Tetragonal Ba2CaSnH8 from first principles

This crystal was derived from Ba2PbSnF8 (P4mm; itself made from BaSnF4 by substitution) by replacing F by H, then replacing Pb by Ca.

Method
We optimised the atoms and lattice with plane-wave PBE+D3(BJ) in Quantum ESPRESSO, keeping the symmetry.

Computing times, on virtual CPUs of a shared server
Method | k-points | One run
PBE+D3(BJ) (Quantum ESPRESSO) | 8×8×3 | 2.5 min on 2 CPUs
One run is the wall time to compute the 12-atom cell from scratch, at fixed geometry with those k-points, plus any analysis of its bands, orbitals and charges, which differs between methods.

A machine-learned potential finds that this structure, once disturbed, distorts and gains at least 34 meV per atom.

Structure
{"space_group": "P4mm (No. 99)", "abc_angstrom": [4.238, 4.238, 9.69], "angles": [90, 90, 90], "sites": [["H", "2c", 0, 0.5, 0.8691], ["H", "2c", 0, 0.5, 0.1476], ["H", "2c", 0, 0.5, 0.5004], ["H", "1a", 0, 0, 0.3208], ["H", "1b", 0.5, 0.5, 0.7044], ["Sn", "1b", 0.5, 0.5, 0.8969], ["Ba", "1a", 0, 0, 0.6282], ["Ba", "1b", 0.5, 0.5, 0.3303], ["Ca", "1a", 0, 0, 0.0852]]}

Ca has 5 H at 2.20 to 2.28 Å; Sn has 5 H at 1.87 to 2.14 Å.

Properties
Method | Formation energy (eV/atom) | Volume per atom (Å³)
PBE+D3(BJ) | −0.360 | 14.50

It has no band gap in PBE+D3(BJ).